Relaxed structures: Ag3Al5

The amount of Zn in Ag3Al5 was varied, by putting it in place of one Ag atom (site 2 of 6) in cells of 48 and 16 atoms. In each cell the atoms and the lattice relaxed.

Ag3Al5 (P3m1), relaxed in PBEsol:
{"group": "P3m1", "cell": {"a": 2.913, "c": 35.503}, "sites": [["Ag", "1a", 0, 0, 0.2499], ["Ag", "1a", 0, 0, 0.6275], ["Ag", "1b", "1/3", "2/3", 0.061], ["Ag", "1b", "1/3", "2/3", 0.8138], ["Ag", "1c", "2/3", "1/3", 0.1834], ["Ag", "1c", "2/3", "1/3", 0.9374], ["Al", "1a", 0, 0, 0.1229], ["Al", "1a", 0, 0, 0.3735], ["Al", "1a", 0, 0, 0.5014], ["Al", "1a", 0, 0, 0.752], ["Al", "1a", 0, 0, 0.8757], ["Al", "1a", 0, 0, 0.9992], ["Al", "1b", "1/3", "2/3", 0.3109], ["Al", "1b", "1/3", "2/3", 0.5642], ["Al", "1c", "2/3", "1/3", 0.4374], ["Al", "1c", "2/3", "1/3", 0.6899]]}

Ag3Al5 (P3m1), relaxed in HISS:
{"group": "P3m1", "cell": {"a": 2.915, "c": 36.174}, "sites": [["Ag", "1a", 0, 0, 0.2514], ["Ag", "1a", 0, 0, 0.6272], ["Ag", "1b", "1/3", "2/3", 0.0608], ["Ag", "1b", "1/3", "2/3", 0.8124], ["Ag", "1c", "2/3", "1/3", 0.1842], ["Ag", "1c", "2/3", "1/3", 0.9367], ["Al", "1a", 0, 0, 0.1232], ["Al", "1a", 0, 0, 0.3746], ["Al", "1a", 0, 0, 0.5015], ["Al", "1a", 0, 0, 0.7505], ["Al", "1a", 0, 0, 0.8745], ["Al", "1a", 0, 0, 0.9988], ["Al", "1b", "1/3", "2/3", 0.3129], ["Al", "1b", "1/3", "2/3", 0.5635], ["Al", "1c", "2/3", "1/3", 0.438], ["Al", "1c", "2/3", "1/3", 0.69]]}

Ag3Al5 (P3m1), relaxed in HSE06:
{"group": "P3m1", "cell": {"a": 2.925, "c": 36.179}, "sites": [["Ag", "1a", 0, 0, 0.2509], ["Ag", "1a", 0, 0, 0.6275], ["Ag", "1b", "1/3", "2/3", 0.0607], ["Ag", "1b", "1/3", "2/3", 0.8127], ["Ag", "1c", "2/3", "1/3", 0.1838], ["Ag", "1c", "2/3", "1/3", 0.9368], ["Al", "1a", 0, 0, 0.123], ["Al", "1a", 0, 0, 0.3742], ["Al", "1a", 0, 0, 0.5017], ["Al", "1a", 0, 0, 0.7509], ["Al", "1a", 0, 0, 0.8747], ["Al", "1a", 0, 0, 0.9988], ["Al", "1b", "1/3", "2/3", 0.3123], ["Al", "1b", "1/3", "2/3", 0.5639], ["Al", "1c", "2/3", "1/3", 0.4379], ["Al", "1c", "2/3", "1/3", 0.6902]]}

Zn substituting for Ag (site 2 of 6) in Ag3Al5 (P3m1), 5.56% Zn, relaxed in r2SCAN:
{"group": "P31m", "cell": {"a": 5.012, "c": 36.038}, "sites": [["Ag", "1a", 0, 0, 0.9378], ["Ag", "2b", "1/3", "2/3", 0.1843], ["Ag", "2b", "1/3", "2/3", 0.9377], ["Ag", "3c", 0, 0.3308, 0.2503], ["Ag", "3c", 0, 0.3333, 0.626], ["Ag", "3c", 0, 0.6658, 0.0622], ["Ag", "3c", 0, 0.6666, 0.8133], ["Al", "1a", 0, 0, 0.4368], ["Al", "1a", 0, 0, 0.6892], ["Al", "2b", "1/3", "2/3", 0.4368], ["Al", "2b", "1/3", "2/3", 0.6892], ["Al", "3c", 0, 0.3295, 0.1244], ["Al", "3c", 0, 0.3332, 0.7511], ["Al", "3c", 0, 0.3332, 0.8755], ["Al", "3c", 0, 0.3332, 0.374], ["Al", "3c", 0, 0.3332, 0.4999], ["Al", "3c", 0, 0.3333, 0.9999], ["Al", "3c", 0, 0.6659, 0.3118], ["Al", "3c", 0, 0.6668, 0.5625], ["Zn", "1a", 0, 0, 0.187]]}

Zn substituting for Ag (site 2 of 6) in Ag3Al5 (P3m1), 5.56% Zn, relaxed in PBEsol:
{"group": "P31m", "cell": {"a": 5.016, "c": 35.763}, "sites": [["Ag", "1a", 0, 0, 0.9381], ["Ag", "2b", "1/3", "2/3", 0.1832], ["Ag", "2b", "1/3", "2/3", 0.938], ["Ag", "3c", 0, 0.331, 0.2488], ["Ag", "3c", 0, 0.3333, 0.6272], ["Ag", "3c", 0, 0.6656, 0.0619], ["Ag", "3c", 0, 0.6666, 0.8143], ["Al", "1a", 0, 0, 0.4365], ["Al", "1a", 0, 0, 0.6899], ["Al", "2b", "1/3", "2/3", 0.4365], ["Al", "2b", "1/3", "2/3", 0.6899], ["Al", "3c", 0, 0.3293, 0.1238], ["Al", "3c", 0, 0.3331, 0.3727], ["Al", "3c", 0, 0.3331, 0.8761], ["Al", "3c", 0, 0.3331, 0.5005], ["Al", "3c", 0, 0.3332, 0.7524], ["Al", "3c", 0, 0.3332, 0.9999], ["Al", "3c", 0, 0.6659, 0.3098], ["Al", "3c", 0, 0.6668, 0.5641], ["Zn", "1a", 0, 0, 0.1865]]}

Zn substituting for Ag (site 2 of 6) in Ag3Al5 (P3m1), 5.56% Zn, relaxed in HSE06:
{"group": "P31m", "cell": {"a": 5.059, "c": 36.121}, "sites": [["Ag", "1a", 0, 0, 0.9374], ["Ag", "2b", "1/3", "2/3", 0.1843], ["Ag", "2b", "1/3", "2/3", 0.9373], ["Ag", "3c", 0, 0.3312, 0.2508], ["Ag", "3c", 0, 0.3333, 0.6263], ["Ag", "3c", 0, 0.6656, 0.062], ["Ag", "3c", 0, 0.6666, 0.813], ["Al", "1a", 0, 0, 0.4369], ["Al", "1a", 0, 0, 0.6894], ["Al", "2b", "1/3", "2/3", 0.4369], ["Al", "2b", "1/3", "2/3", 0.6893], ["Al", "3c", 0, 0.3294, 0.1242], ["Al", "3c", 0, 0.3331, 0.5], ["Al", "3c", 0, 0.3331, 0.8752], ["Al", "3c", 0, 0.3331, 0.9996], ["Al", "3c", 0, 0.3331, 0.3741], ["Al", "3c", 0, 0.3332, 0.751], ["Al", "3c", 0, 0.6658, 0.3122], ["Al", "3c", 0, 0.6668, 0.5627], ["Zn", "1a", 0, 0, 0.1875]]}

Zn substituting for Ag (site 2 of 6) in Ag3Al5 (P3m1), 16.7% Zn, relaxed in r2SCAN:
16
Lattice="2.898 0 0 -1.449 2.5097 0 0 0 35.719" pbc="T T T"
Al 0 0 0.04
Ag 0 1.673 2.276
Al 0 0 4.508
Zn 1.449 0.837 6.633
Ag 0 0 8.822
Al 0 1.673 11.061
Al 0 0 13.295
Al 1.449 0.837 15.567
Al 0 0 17.85
Al 0 1.673 20.088
Ag 0 0 22.37
Al 1.449 0.837 24.635
Al 0 0 26.84
Ag 0 1.673 29.071
Al 0 0 31.304
Ag 1.449 0.837 33.529

Zn substituting for Ag (site 2 of 6) in Ag3Al5 (P3m1), 16.7% Zn, relaxed in PBEsol:
16
Lattice="2.903 0 0 -1.4515 2.5141 0 0 0 35.4311" pbc="T T T"
Al 0 0 0.03
Ag 0 1.676 2.237
Al 0 0 4.439
Zn 1.452 0.838 6.556
Ag 0 0 8.713
Al 0 1.676 10.92
Al 0 0 13.157
Al 1.452 0.838 15.439
Al 0 0 17.732
Al 0 1.676 19.976
Ag 0 0 22.225
Al 1.452 0.838 24.454
Al 0 0 26.664
Ag 0 1.676 28.864
Al 0 0 31.067
Ag 1.452 0.838 33.262

Zn substituting for Ag (site 2 of 6) in Ag3Al5 (P3m1), 16.7% Zn, relaxed in HISS:
16
Lattice="2.9162 0 0 -1.4581 2.5255 0 0 0 35.8242" pbc="T T T"
Al 0 0 0.021
Ag 0 1.684 2.272
Al 0 0 4.512
Zn 1.458 0.842 6.689
Ag 0 0 8.89
Al 0 1.684 11.138
Al 0 0 13.354
Al 1.458 0.842 15.63
Al 0 0 17.914
Al 0 1.684 20.141
Ag 0 0 22.443
Al 1.458 0.842 24.707
Al 0 0 26.886
Ag 0 1.684 29.122
Al 0 0 31.362
Ag 1.458 0.842 33.601

Zn substituting for Ag (site 2 of 6) in Ag3Al5 (P3m1), 16.7% Zn, relaxed in HSE06:
16
Lattice="2.9291 0 0 -1.4646 2.5367 0 0 0 35.7993" pbc="T T T"
Al 0 0 0.013
Ag 0 1.691 2.257
Al 0 0 4.492
Zn 1.465 0.846 6.675
Ag 0 0 8.878
Al 0 1.691 11.12
Al 0 0 13.342
Al 1.465 0.846 15.624
Al 0 0 17.912
Al 0 1.691 20.145
Ag 0 0 22.438
Al 1.465 0.846 24.694
Al 0 0 26.878
Ag 0 1.691 29.11
Al 0 0 31.343
Ag 1.465 0.846 33.574
